Relaxed structures: ZnS

The crystal structure of ZnS was changed from P63mc (form 1) to rocksalt, zinc blende, P63mc (form 2) or wurtzite. The composition was held, and the atoms and the lattice relaxed within each structure's symmetry.

ZnS (Fm-3m), unstable to distortion according to a learned potential, relaxed in PBE (GPAW):
{"group": "Fm-3m", "cell": {"a": 5.096}, "sites": [["S", "4b", 0, 0, 0.5], ["Zn", "4a", 0, 0, 0]]}
